Relaxed structures: ScAuIn

Films of ScAuIn were cut with (10-10) or (11-20) faces. Each has the bulk's composition, and bare surfaces. The in-plane lattice was held at the bulk's, and all atoms relaxed.

ScAuIn (P63/mmc), relaxed in PBEsol:
{"group": "P6_3/mmc", "cell": {"a": 4.773, "c": 5.986}, "sites": [["Au", "2d", "1/3", "2/3", 0.75], ["In", "2a", 0, 0, 0], ["Sc", "2c", "1/3", "2/3", 0.25]]}

The (10-10) surface of ScAuIn (P63/mmc), 12.4 Å film, relaxed in r2SCAN:
18
Lattice="4.8123 0 0 0 6.0351 0 0 0 24.0161" pbc="T T F"
Au 0 4.526 6.621
Sc 0 1.509 6.674
In 2.406 3.026 7.634
In 2.406 6.027 7.634
Sc 0 4.526 9.237
Au 0 1.509 9.319
Sc 2.406 1.509 10.635
Au 2.406 4.526 10.602
In 0 0 12.008
In 0 3.018 12.008
Au 2.406 1.509 13.415
Sc 2.406 4.526 13.381
Au 0 4.526 14.697
Sc 0 1.509 14.779
In 2.406 0.009 16.382
In 2.406 3.009 16.382
Sc 0 4.526 17.342
Au 0 1.509 17.395

The (10-10) surface of ScAuIn (P63/mmc), 12.4 Å film, relaxed in PBEsol:
18
Lattice="4.7727 0 0 0 5.9856 0 0 0 24.0161" pbc="T T F"
Sc 0 1.496 6.692
Au 0 4.489 6.657
In 2.386 2.998 7.692
In 2.386 5.98 7.692
Au 0 1.496 9.324
Sc 0 4.489 9.261
Sc 2.386 1.496 10.649
Au 2.386 4.489 10.609
In 0 0 12.008
In 0 2.993 12.008
Au 2.386 1.496 13.408
Sc 2.386 4.489 13.367
Au 0 4.489 14.692
Sc 0 1.496 14.755
In 2.386 0.005 16.325
In 2.386 2.988 16.325
Sc 0 4.489 17.324
Au 0 1.496 17.359

The (11-20) surface of ScAuIn (P63/mmc), 9.5 Å film, relaxed in r2SCAN:
24
Lattice="6.0351 0 0 0 8.3351 0 0 0 20.1552" pbc="T T F"
Au 1.509 1.606 6.246
Au 4.526 6.729 6.246
In 0 4.168 6.259
In 3.018 4.168 6.259
Sc 4.526 1.203 6.601
Sc 1.509 7.133 6.601
Sc 1.509 2.713 8.731
Sc 4.526 5.622 8.731
Au 4.526 2.784 8.871
Au 1.509 5.551 8.871
In 0 0 9.064
In 3.018 0 9.064
In 0 4.168 11.091
In 3.018 4.168 11.091
Au 1.509 1.383 11.284
Au 4.526 6.952 11.284
Sc 4.526 1.455 11.424
Sc 1.509 6.88 11.424
Sc 1.509 2.965 13.554
Sc 4.526 5.37 13.554
In 0 0 13.896
In 3.018 0 13.896
Au 4.526 2.562 13.909
Au 1.509 5.773 13.909

The (11-20) surface of ScAuIn (P63/mmc), 9.5 Å film, relaxed in PBEsol:
24
Lattice="5.9856 0 0 0 8.2666 0 0 0 20.1552" pbc="T T F"
In 0 4.133 6.34
In 2.993 4.133 6.34
Au 1.496 1.549 6.38
Au 4.489 6.718 6.38
Sc 4.489 1.248 6.574
Sc 1.496 7.019 6.574
Sc 1.496 2.728 8.825
Sc 4.489 5.538 8.825
Au 4.489 2.751 8.868
Au 1.496 5.516 8.868
In 0 0 8.991
In 2.993 0 8.991
In 0 4.133 11.164
In 2.993 4.133 11.164
Au 1.496 1.383 11.287
Sc 4.489 1.405 11.331
Sc 1.496 6.861 11.331
Au 4.489 6.884 11.287
Sc 1.496 2.886 13.581
Sc 4.489 5.381 13.581
In 0 0 13.815
In 2.993 0 13.815
Au 4.489 2.584 13.776
Au 1.496 5.682 13.776
